Relaxed structures: BaYAgTe3

In BaYAgTe3, one Te atom in 18 (3-fold site) was replaced by As, Sb or Bi. All runs used one cell of 36 atoms, in which the atoms and the lattice relaxed.

As substituting for Te (3-fold site) in BaYAgTe3 (Cmcm), 1 in 18, relaxed in r2SCAN:
36
Lattice="6.745 7.548 -0.091 -6.745 7.548 -0.091 0 -0.138 11.4981" pbc="T T T"
Y 2.248 7.547 -0.083
Y -6.595 7.43 -0.049
Y -2.398 7.43 -0.049
Te 0.004 5.452 0.493
Te 4.492 5.452 0.493
As -4.497 5.55 0.509
Ba 0.062 11.43 2.549
Ba -2.31 3.882 2.64
Ag -4.497 6.995 2.653
Ba 2.248 3.82 2.784
Ag -0.007 7.047 2.788
Ag 4.503 7.047 2.788
Te -2.244 8.728 2.799
Te 2.248 8.709 2.803
Te -0.004 1.18 2.89
Te -4.497 5.445 5.006
Te -0.009 5.402 5.039
Te 4.506 5.402 5.039
Y -2.239 7.496 5.646
Y -0.009 -0.052 5.737
Y 2.248 7.484 5.679
Te -4.497 9.57 6.27
Te 0.024 9.578 6.296
Te 4.473 9.578 6.296
Te -0.008 13.796 8.421
Te -2.241 6.248 8.512
Te 2.248 6.226 8.532
Ag -4.497 7.912 8.512
Ag 0.019 7.919 8.523
Ag 4.478 7.919 8.523
Ba -0.011 3.569 8.649
Ba -2.237 11.117 8.558
Ba 2.248 11.194 8.773
Te -4.497 9.507 10.81
Te -0.041 9.447 10.852
Te 4.538 9.447 10.852

As substituting for Te (3-fold site) in BaYAgTe3 (Cmcm), 1 in 18, relaxed in PBEsol:
36
Lattice="6.6217 7.3954 -0.0688 -6.6217 7.3954 -0.0688 0 -0.1041 11.2663" pbc="T T T"
Y 2.207 7.395 -0.064
Y -6.48 7.278 -0.027
Y -2.348 7.278 -0.027
Te 0.006 5.301 0.491
Te 4.409 5.301 0.491
As -4.414 5.396 0.52
Ba -2.27 3.818 2.626
Ag -4.414 6.866 2.637
Ba 0.063 11.213 2.558
Te -0.008 1.182 2.824
Ba 2.207 3.76 2.75
Ag -0.008 6.896 2.751
Ag 4.422 6.896 2.751
Te 2.207 8.548 2.766
Te -2.199 8.577 2.755
Te -4.414 5.31 4.955
Te -0.014 5.263 4.979
Te 4.428 5.263 4.979
Y -0.012 -0.03 5.621
Y 2.207 7.342 5.584
Y -2.195 7.365 5.552
Te -4.414 9.436 6.142
Te 0.032 9.447 6.161
Te 4.383 9.447 6.161
Te -0.015 13.535 8.291
Te -2.192 6.14 8.36
Te 2.207 6.1 8.381
Ag -4.414 7.786 8.364
Ag 0.031 7.797 8.366
Ag 4.384 7.797 8.366
Ba -2.194 10.901 8.4
Ba -0.013 3.506 8.469
Ba 2.207 10.987 8.598
Te -4.414 9.384 10.625
Te -0.048 9.319 10.665
Te 4.463 9.319 10.665

As substituting for Te (3-fold site) in BaYAgTe3 (Cmcm), 1 in 18, relaxed in HSE06:
36
Lattice="6.72 7.5584 -0.0986 -6.72 7.5584 -0.0986 0 -0.1503 11.452" pbc="T T T"
Y -6.571 7.441 -0.062
Y -2.389 7.441 -0.062
Y 2.24 7.557 -0.091
Te 0.006 5.462 0.472
Te 4.474 5.462 0.472
As -4.48 5.559 0.499
Ba 0.064 11.459 2.512
Ba -2.304 3.9 2.61
Ag -4.48 7.024 2.653
Ba 2.24 3.826 2.761
Ag -0.003 7.061 2.769
Ag 4.483 7.061 2.769
Te 2.24 8.735 2.786
Te -2.232 8.751 2.778
Te -0.008 1.192 2.877
Te -4.48 5.449 4.985
Te -0.01 5.408 5.017
Te 4.49 5.408 5.017
Y -2.232 7.502 5.612
Y 2.24 7.489 5.646
Y -0.008 -0.057 5.71
Te -4.48 9.578 6.229
Te 0.023 9.576 6.26
Te 4.457 9.576 6.26
Te -0.001 13.789 8.366
Te -2.239 6.23 8.465
Te 2.24 6.212 8.488
Ag -4.48 7.911 8.468
Ag 0.011 7.906 8.481
Ag 4.468 7.906 8.481
Ba -2.229 11.116 8.52
Ba -0.011 3.557 8.618
Ba 2.24 11.186 8.753
Te -0.046 9.441 10.81
Te 4.525 9.441 10.81
Te -4.48 9.51 10.767

Sb substituting for Te (3-fold site) in BaYAgTe3 (Cmcm), 1 in 18, relaxed in r2SCAN:
36
Lattice="6.7693 7.569 -0.0304 -6.7693 7.569 -0.0304 0 -0.046 11.4994" pbc="T T T"
Y -6.717 7.527 -0.013
Y -2.309 7.527 -0.013
Y 2.256 7.57 -0.026
Sb -4.513 5.408 0.516
Te 0.003 5.476 0.569
Te 4.51 5.476 0.569
Ag -4.513 7.018 2.713
Ba -2.268 3.853 2.82
Ag -0.014 7.096 2.843
Ag 4.527 7.096 2.843
Ba 0.012 11.422 2.79
Te 0.018 1.189 2.887
Ba 2.256 3.862 2.851
Te 2.256 8.748 2.853
Te -2.274 8.758 2.857
Te -4.513 5.497 5.101
Te 0 5.475 5.12
Te 4.513 5.475 5.12
Y 0 -0.009 5.745
Y -2.256 7.56 5.715
Y 2.256 7.555 5.73
Te -4.513 9.644 6.327
Te 0.008 9.645 6.334
Te 4.505 9.645 6.334
Ba -0.003 3.667 8.64
Te -2.243 6.348 8.583
Te 2.256 6.331 8.598
Ag -4.513 8.005 8.589
Ag 0.012 8.018 8.599
Ag 4.501 8.018 8.599
Ba -2.253 11.236 8.609
Te -0.013 13.917 8.553
Ba 2.256 11.289 8.662
Te -4.513 9.62 10.87
Te -0.011 9.597 10.894
Te 4.524 9.597 10.894

Sb substituting for Te (3-fold site) in BaYAgTe3 (Cmcm), 1 in 18, relaxed in PBEsol:
36
Lattice="6.644 7.4107 -0.0248 -6.644 7.4107 -0.0248 0 -0.0375 11.274" pbc="T T T"
Y -6.595 7.37 -0.006
Y -2.264 7.37 -0.006
Y 2.215 7.41 -0.024
Sb -4.429 5.252 0.494
Te 0 5.32 0.549
Te 4.43 5.32 0.549
Ag -4.429 6.873 2.675
Te 0.017 1.184 2.829
Ba -2.225 3.785 2.779
Ba 2.215 3.797 2.797
Ag -0.012 6.94 2.793
Ag 4.441 6.94 2.793
Te -2.231 8.595 2.804
Te 2.215 8.585 2.798
Ba 0.01 11.196 2.754
Te -4.429 5.343 5.022
Te 0 5.322 5.04
Te 4.43 5.322 5.04
Y -0.001 -0.005 5.634
Y -2.214 7.405 5.609
Y 2.215 7.401 5.621
Te -4.429 9.485 6.191
Te 0.009 9.489 6.198
Te 4.42 9.489 6.198
Te -2.198 6.206 8.422
Te 2.215 6.183 8.432
Ag -4.429 7.85 8.426
Ag 0.017 7.866 8.436
Ag 4.412 7.866 8.436
Ba -2.211 10.991 8.445
Te -0.016 13.617 8.397
Ba -0.004 3.58 8.47
Ba 2.215 11.049 8.482
Te -0.009 9.447 10.699
Te 4.438 9.447 10.699
Te -4.429 9.466 10.675

Sb substituting for Te (3-fold site) in BaYAgTe3 (Cmcm), 1 in 18, relaxed in HSE06:
36
Lattice="6.7563 7.5507 -0.0437 -6.7563 7.5507 -0.0437 0 -0.0663 11.4642" pbc="T T T"
Y -6.711 7.516 -0.032
Y -2.298 7.516 -0.032
Y 2.252 7.55 -0.038
Sb -4.504 5.389 0.485
Te 0.002 5.462 0.541
Te 4.502 5.462 0.541
Ag -4.504 6.999 2.701
Ba -2.262 3.843 2.795
Ba 2.252 3.852 2.826
Ag -0.012 7.079 2.825
Ag 4.516 7.079 2.825
Te -2.272 8.74 2.834
Te 2.252 8.734 2.833
Ba 0.01 11.394 2.752
Te 0.019 1.189 2.878
Te 0 5.45 5.099
Te 4.504 5.45 5.099
Te -4.504 5.47 5.081
Y 0.001 -0.021 5.727
Y -2.253 7.53 5.683
Y 2.252 7.527 5.698
Te -4.504 9.611 6.287
Te 0.005 9.609 6.294
Te 4.499 9.609 6.294
Te -2.241 6.305 8.541
Ag -4.504 7.965 8.549
Te -0.011 13.855 8.497
Ba -0.002 3.64 8.616
Te 2.252 6.292 8.557
Ag 0.008 7.978 8.561
Ag 4.496 7.978 8.561
Ba -2.25 11.191 8.572
Ba 2.252 11.238 8.618
Te -4.504 9.58 10.835
Te -0.008 9.56 10.861
Te 4.513 9.56 10.861

Bi substituting for Te (3-fold site) in BaYAgTe3 (Cmcm), 1 in 18, relaxed in r2SCAN:
36
Lattice="6.7772 7.5715 -0.0036 -6.7772 7.5715 -0.0036 0 -0.0054 11.5044" pbc="T T T"
Y -6.749 7.554 0.012
Y -2.287 7.554 0.012
Y 2.259 7.575 0.001
Bi -4.518 5.336 0.502
Te 0 5.483 0.603
Te 4.519 5.483 0.603
Ag -4.518 7.029 2.734
Te 0.022 1.196 2.89
Ba -2.255 3.85 2.892
Ba 2.259 3.875 2.879
Ag -0.013 7.111 2.872
Ag 4.531 7.111 2.872
Te -2.281 8.767 2.886
Te 2.259 8.763 2.878
Ba -0.004 11.422 2.889
Te -4.518 5.516 5.136
Te 0.003 5.499 5.158
Te 4.515 5.499 5.158
Y -2.263 7.581 5.749
Y 0.004 0.01 5.752
Y 2.259 7.577 5.754
Te -4.518 9.668 6.355
Te 0 9.665 6.355
Te 4.518 9.665 6.355
Ba 0 3.706 8.642
Te -2.246 6.383 8.622
Te 2.259 6.37 8.63
Ag -4.518 8.04 8.627
Ag 0.009 8.053 8.637
Ag 4.51 8.053 8.637
Ba -2.259 11.277 8.638
Ba 2.259 11.316 8.611
Te -0.013 13.954 8.619
Te -4.518 9.664 10.901
Te -0.001 9.653 10.917
Te 4.519 9.653 10.917

Bi substituting for Te (3-fold site) in BaYAgTe3 (Cmcm), 1 in 18, relaxed in PBEsol:
36
Lattice="6.6512 7.4156 -0.0017 -6.6512 7.4156 -0.0017 0 -0.0025 11.2817" pbc="T T T"
Y -6.627 7.403 0.017
Y -2.241 7.403 0.017
Y 2.217 7.417 0
Bi -4.434 5.188 0.474
Te -0.004 5.331 0.579
Te 4.438 5.331 0.579
Ag -4.434 6.886 2.696
Te 0.022 1.189 2.835
Ba -2.21 3.783 2.84
Ba 2.217 3.811 2.821
Ag -0.011 6.957 2.817
Ag 4.445 6.957 2.817
Te -2.239 8.605 2.833
Te 2.217 8.602 2.82
Ba -0.007 11.199 2.838
Te 0.003 5.346 5.072
Te 4.431 5.346 5.072
Te -4.434 5.36 5.05
Y 0.004 0.006 5.644
Y -2.221 7.422 5.642
Y 2.217 7.422 5.644
Te -4.434 9.506 6.22
Te -0.001 9.504 6.219
Te 4.435 9.504 6.219
Ba 2.217 11.074 8.432
Ba -0.001 3.614 8.473
Te -2.201 6.237 8.463
Te 2.217 6.221 8.464
Ag -4.434 7.882 8.463
Ag 0.013 7.899 8.473
Ag 4.421 7.899 8.473
Ba -2.217 11.03 8.471
Te -0.016 13.653 8.462
Te -4.434 9.509 10.705
Te 0.004 9.503 10.721
Te 4.43 9.503 10.721

Bi substituting for Te (3-fold site) in BaYAgTe3 (Cmcm), 1 in 18, relaxed in HSE06:
36
Lattice="6.7754 7.523 -0.0297 -6.7754 7.523 -0.0297 0 -0.0451 11.4896" pbc="T T T"
Y -6.77 7.517 -0.024
Y -2.263 7.517 -0.024
Y 2.258 7.524 -0.02
Bi -4.517 5.274 0.417
Te -0.002 5.441 0.563
Te 4.519 5.441 0.563
Ag -4.517 6.925 2.695
Ba -0.014 11.328 2.842
Te 0.037 1.169 2.883
Ba -2.245 3.805 2.872
Ba 2.258 3.844 2.852
Ag -0.015 7.057 2.85
Ag 4.532 7.057 2.85
Te -2.295 8.692 2.853
Te 2.258 8.703 2.853
Te 0.005 5.439 5.135
Te 4.512 5.439 5.135
Te -4.517 5.45 5.123
Y 0.007 -0.015 5.744
Y -2.265 7.508 5.714
Y 2.258 7.51 5.723
Te -4.517 9.586 6.319
Te -0.003 9.588 6.308
Te 4.52 9.588 6.308
Ba 2.258 11.238 8.533
Ba 0.002 3.649 8.633
Te -2.227 6.32 8.584
Te 2.258 6.297 8.596
Ag -4.517 7.945 8.59
Ag 0.026 7.996 8.605
Ag 4.491 7.996 8.605
Ba -2.261 11.172 8.603
Te -0.032 13.843 8.555
Te -4.517 9.556 10.882
Te 0.012 9.579 10.907
Te 4.505 9.579 10.907
